Relaxed structures: LaCuNCl

Films of LaCuNCl with (11-20) faces were cut to different thicknesses. Each has the bulk's composition, and bare surfaces. Indices refer to the conventional cell of the ordered crystal (R3m). The in-plane lattice was held at the bulk's, and all atoms relaxed.

The (11-20) surface of LaCuNCl (R3m), 8.0 Å film, relaxed in PBE (GPAW) (doubtful):
16
Lattice="7.1358 0.0048 0 -2.2618 6.5733 0 0 0 19.0167" pbc="T T F"
Cl 0.641 3.995 6.282
La 4.107 0.266 6.584
Cu 5.814 3.173 6.723
N 4.182 2.407 6.935
Cl 1.702 0.611 8.359
N 2.77 5.903 8.428
La 2.907 3.474 8.484
Cu 4.509 6.489 8.456
La 4.038 0.187 10.533
N 3.901 2.616 10.589
Cu 5.64 3.203 10.56
Cl 0.571 3.897 10.657
N 3.051 5.693 12.081
Cu 4.683 6.459 12.293
La 2.976 3.553 12.433
Cl 1.772 0.708 12.734
